Relaxed structures: MnRh5Se8

In MnRh5Se8, one Se atom in 16 (next to 4 Rh) was replaced by P or S. All runs used one cell of 28 atoms, in which the atoms and the lattice relaxed.

MnRh5Se8 (I-4m2), spin-polarized, relaxed in PBEsol:
{"group": "I-4m2", "cell": {"a": 7.233, "c": 10.269}, "sites": [["Mn", "2a", 0, 0, 0], ["Rh", "2d", 0, 0.5, 0.75], ["Rh", "8i", 0, 0.249, 0.3754], ["Se", "8i", 0, 0.232, 0.6149], ["Se", "8i", 0, 0.2664, 0.1339]]}

MnRh5Se8 (started in I-4m2), spin-polarized, relaxed in r2SCAN (doubtful):
{"group": "F-43m", "cell": {"a": 10.426}, "sites": [["Mn", "4a", 0, 0, 0], ["Rh", "4c", 0.25, 0.25, 0.25], ["Rh", "16e", 0.1245, 0.1245, 0.6245], ["Se", "16e", 0.114, 0.114, 0.386], ["Se", "16e", 0.1367, 0.1367, 0.8633]]}

P substituting for Se (next to 4 Rh) in MnRh5Se8 (I-4m2), 1 in 16, spin-polarized, relaxed in PBEsol:
28
Lattice="0 -5.1306 -5.1306 0.1289 -5.1346 5.1346 -10.1182 0.1292 -0.1292" pbc="T T T"
Se -3.782 -3.979 -3.93
Rh -2.517 -2.597 -2.533
Se -6.342 -3.516 -1.615
Se -3.678 -6.586 -1.376
Rh -8.8 -3.72 -1.41
Se -8.852 -6.178 -1.265
Rh -1.194 -6.461 -1.244
Se -3.782 -1.2 -1.151
Se -1.139 -3.994 -1.137
Mn -4.985 -4.925 -0.205
Rh -6.087 -8.867 0.965
Se -8.852 -3.866 1.047
Se -6.17 -1.07 1.07
Se -8.577 -8.769 1.239
Se -6.25 -6.356 1.226
Rh -8.74 -6.298 1.167
Se -1.076 -6.332 1.201
Rh -1.194 -3.887 1.331
Rh -3.72 -1.277 1.277
Se -1.267 -1.414 1.414
Se -3.678 -3.755 1.456
Rh -7.537 -2.458 2.458
Se -8.577 -6.369 3.639
Rh -6.087 -6.096 3.736
P -6.428 -3.781 3.781
Se -1.301 -3.808 3.808
Rh -4.188 -3.898 3.898
Mn -9.98 -4.992 4.992

P substituting for Se (next to 4 Rh) in MnRh5Se8 (I-4m2), 1 in 16, spin-polarized, relaxed in r2SCAN:
28
Lattice="0 -5.2224 -5.2224 0.0934 -5.2107 5.2107 -10.1946 0.0951 -0.0951" pbc="T T T"
Se -3.8 -4.069 -3.997
Rh -2.568 -2.622 -2.601
Se -6.399 -3.595 -1.627
Se -3.721 -6.722 -1.426
Rh -8.857 -3.819 -1.403
Rh -1.224 -6.57 -1.271
Se -8.927 -6.313 -1.252
Se -1.163 -4.07 -1.153
Se -3.8 -1.225 -1.153
Mn -5.035 -5.041 -0.182
Rh -6.173 -9.023 1.001
Se -8.927 -3.97 1.09
Se -6.253 -1.092 1.092
Rh -8.834 -6.43 1.208
Se -1.118 -6.421 1.199
Se -8.663 -8.913 1.313
Se -6.336 -6.503 1.281
Rh -1.224 -3.951 1.348
Rh -3.771 -1.298 1.298
Se -3.721 -3.796 1.499
Se -1.31 -1.468 1.468
Rh -7.584 -2.55 2.55
Se -8.663 -6.535 3.691
Rh -6.173 -6.224 3.801
Se -1.348 -3.832 3.832
P -6.495 -3.887 3.887
Rh -4.25 -3.958 3.958
Mn -10.081 -5.107 5.107

S substituting for Se (next to 4 Rh) in MnRh5Se8 (I-4m2), 1 in 16, spin-polarized, relaxed in PBEsol:
28
Lattice="0 -5.0935 -5.0935 0.0096 -5.1041 5.1041 -10.2255 0.0096 -0.0096" pbc="T T T"
Se -3.936 -3.915 -3.91
Rh -2.557 -2.546 -2.547
Se -6.474 -3.684 -1.409
Se -3.749 -6.451 -1.346
Rh -1.264 -6.367 -1.267
Rh -8.941 -3.819 -1.275
Se -9.019 -6.288 -1.192
Se -1.165 -3.914 -1.18
Se -3.936 -1.184 -1.179
Mn -5.129 -5.064 -0.03
Rh -6.378 -8.93 1.208
Se -1.166 -6.282 1.189
Se -9.019 -3.901 1.195
Se -6.295 -1.199 1.199
Se -8.855 -8.834 1.347
Rh -8.94 -6.359 1.265
Se -6.463 -6.441 1.348
Rh -1.264 -3.827 1.273
Rh -3.837 -1.273 1.273
Se -3.749 -3.747 1.357
Se -1.363 -1.354 1.354
Rh -7.572 -2.634 2.634
Se -8.855 -6.44 3.741
Se -1.413 -3.744 3.744
Rh -6.378 -6.302 3.836
Rh -3.906 -3.835 3.835
S -6.263 -3.945 3.945
Mn -0.014 -5.089 5.089

S substituting for Se (next to 4 Rh) in MnRh5Se8 (I-4m2), 1 in 16, spin-polarized, relaxed in r2SCAN (doubtful):
28
Lattice="0 -5.1931 -5.1931 0.0069 -5.1989 5.1989 -10.394 0.0069 -0.0069" pbc="T T T"
Se -4.014 -4.008 -4.007
Rh -2.598 -2.597 -2.596
Se -6.612 -3.731 -1.462
Se -3.786 -6.61 -1.414
Rh -1.292 -6.493 -1.291
Rh -9.087 -3.889 -1.304
Se -9.188 -6.386 -1.201
Se -1.175 -4.011 -1.182
Se -4.014 -1.186 -1.185
Mn -5.21 -5.165 -0.028
Se -1.181 -6.381 1.188
Se -9.188 -3.992 1.193
Se -6.39 -1.196 1.196
Rh -6.483 -9.093 1.252
Rh -9.096 -6.477 1.284
Rh -1.292 -3.902 1.3
Rh -3.906 -1.294 1.294
Se -8.973 -8.962 1.402
Se -6.608 -6.594 1.401
Se -3.786 -3.78 1.416
Se -1.422 -1.418 1.418
Rh -7.699 -2.687 2.687
Se -8.973 -6.595 3.769
Se -1.457 -3.781 3.781
Rh -6.483 -6.445 3.9
Rh -3.948 -3.908 3.908
S -6.342 -4.052 4.052
Mn -0.011 -5.19 5.19
